Relaxed structures: Fe3O4

In Fe3O4, one Fe atom in 12 (4-fold site) was replaced by Mn, Ni or Cu. All runs used one cell of 28 atoms, in which the atoms and the lattice relaxed.

Mn substituting for Fe (4-fold site) in Fe3O4 (Fd-3m), 1 in 12, spin-polarized, not the ground state, relaxed in PBEsol (VASP):
{"group": "P-4m2", "cell": {"a": 5.713, "c": 8.084}, "sites": [["Fe", "1b", 0.5, 0.5, 0], ["Fe", "2g", 0, 0.5, 0.7493], ["Fe", "4j", 0, 0.2505, 0.1235], ["Fe", "4k", 0.2511, 0.5, 0.3734], ["Mn", "1d", 0, 0, 0.5], ["O", "4j", 0, 0.2264, 0.8853], ["O", "4j", 0, 0.2771, 0.3599], ["O", "4k", 0.2271, 0.5, 0.135], ["O", "4k", 0.2715, 0.5, 0.6121]]}

Ni substituting for Fe (4-fold site) in Fe3O4 (Fd-3m), 1 in 12, spin-polarized, not the ground state, relaxed in PBEsol (VASP):
{"group": "P-4m2", "cell": {"a": 5.697, "c": 8.036}, "sites": [["Fe", "1b", 0.5, 0.5, 0], ["Fe", "2g", 0, 0.5, 0.7477], ["Fe", "4j", 0, 0.2491, 0.1255], ["Fe", "4k", 0.2478, 0.5, 0.3752], ["Ni", "1d", 0, 0, 0.5], ["O", "4j", 0, 0.2273, 0.885], ["O", "4j", 0, 0.2739, 0.3628], ["O", "4k", 0.2263, 0.5, 0.1356], ["O", "4k", 0.2731, 0.5, 0.6137]]}
